PtBiSb (R3)

The starting structure is that of PtBi2 (Pa-3), with half of the Bi replaced by Sb in one ordered arrangement.

Method
r2SCAN: meta-GGA DFT (VASP), gave the structure
PBEsol: plane-wave DFT (VASP), relaxed for itself
SevenNet-l3i5: machine-learned potential, relaxed for itself
PBE: plane-wave DFT (GPAW), at the r2SCAN geometry

Computing times, on virtual CPUs of a shared server
Method | k-points | One run
r2SCAN (VASP) | 5×5×5 | not given
r2SCAN (GPAW) | 5×5×5 | 3.9 min on 8 CPUs
PBEsol (VASP) | 5×5×5 | not given
PBE (GPAW) | 5×5×5 | 2.4 min on 8 CPUs
r2SCAN+rVV10 (VASP) | 5×5×5 | not given
SevenNet-l3i5 | n/a | under 1 s on 1 CPU
One run is the wall time to compute the 12-atom cell from scratch, at fixed geometry with those k-points, plus any analysis of its bands, orbitals and charges, which differs between methods.

The density of states is a broadened average over interpolated bands, and can be 20% or more from the value at the Fermi level itself.

Properties
Formation energy (eV/atom): r2SCAN gives −0.394, PBEsol gives −0.366, SevenNet-l3i5 gives −0.346
Bulk modulus (GPa): SevenNet-l3i5 gives 90
Density of states within 0.4 eV of E_F (states/eV per atom): r2SCAN gives 0.24, PBEsol gives 0.28, PBE gives 0.29

Stability
At 0 K, SevenNet-l3i5 finds no imaginary vibration at the zone centre.

Structure
{"space_group": "R3 (No. 146, hexagonal axes)", "abc_angstrom": [9.382, 9.382, 11.516], "angles": [90, 90, 120], "sites": [["Sb", "9b", 0.0019, 0.2488, 0.1241], ["Sb", "3a", 0, 0, 0.3725], ["Pt", "3a", 0, 0, 0.0075], ["Pt", "9b", 0.152, 0.3243, 0.332], ["Bi", "3a", 0, 0, 0.626], ["Bi", "9b", 0.6632, 0.0796, 0.2085]]}